Relaxed structures: WMo3C4

One point defect at a time was put into WMo3C4: Mo vacancy (site 1 of 2); Mo vacancy (site 2 of 2). The perfect cell has 32 atoms. Its lattice was held, and the atoms relaxed.

WMo3C4 (Pmm2), relaxed in PBE (GPAW):
{"group": "Pmm2", "cell": {"a": 2.828, "b": 5.831, "c": 5.049}, "sites": [["C", "1c", 0.5, 0, 0.168], ["C", "1d", 0.5, 0.5, 0.1666], ["C", "2h", 0.5, 0.249, 0.666], ["Mo", "1b", 0, 0.5, 0.4994], ["Mo", "2g", 0, 0.2503, 0.0003], ["W", "1a", 0, 0, 0.5001]]}

A neutral Mo vacancy (site 1 of 2) in WMo3C4 (Pmm2), 32-atom cell, relaxed in PBE (GPAW):
31
Lattice="-5.6569 0 -5.0491 5.6569 0 -5.0491 0 -5.8308 -5.0491" pbc="T T T"
W -2.829 -5.83 -12.619
W 0 -5.824 -12.598
W 2.829 -5.83 -12.619
C -1.459 -5.742 -10.992
C 1.459 -5.742 -10.992
C -1.421 -2.908 -10.927
C 1.421 -2.908 -10.927
Mo -2.827 -4.372 -10.117
Mo 0 -4.391 -10.118
Mo 2.827 -4.372 -10.117
Mo 0 -1.46 -10.1
C -4.27 -4.385 -8.417
C -1.385 -4.376 -8.415
C 1.385 -4.376 -8.415
C 4.27 -4.385 -8.417
C -1.421 -1.449 -8.425
C 1.421 -1.449 -8.425
Mo -2.83 -2.915 -7.568
Mo 2.83 -2.915 -7.568
Mo 0 -2.918 -7.545
C -1.464 -3.001 -5.943
C 1.464 -3.001 -5.943
C -4.239 -0.005 -5.886
C 4.239 -0.005 -5.886
Mo 0 -4.345 -5.073
Mo -2.731 -1.461 -5.049
Mo 2.731 -1.461 -5.049
C -1.452 -1.458 -3.257
C 1.452 -1.458 -3.257
Mo 0 -2.886 -2.528
W 0 -0.034 -2.527

A neutral Mo vacancy (site 2 of 2) in WMo3C4 (Pmm2), 32-atom cell, relaxed in PBE (GPAW):
{"group": "Fmm2", "cell": {"a": 11.314, "b": 11.662, "c": 10.098}, "sites": [["C", "8d", 0.1259, 0, 0.1649], ["C", "8d", 0.1287, 0, 0.6774], ["C", "16e", 0.1223, 0.2498, 0.1656], ["C", "16e", 0.1255, 0.1249, 0.9184], ["C", "16e", 0.1288, 0.1328, 0.4114], ["Mo", "4a", 0, 0, 0.0003], ["Mo", "8c", 0, 0.1222, 0.7495], ["Mo", "8c", 0, 0.1249, 0.2523], ["Mo", "8d", 0.2414, 0, 0.5007], ["Mo", "16e", 0.25, 0.1249, 0.2506], ["W", "8b", 0.25, 0.25, 0.4988], ["W", "8c", 0, 0.2486, 0.4975]]}
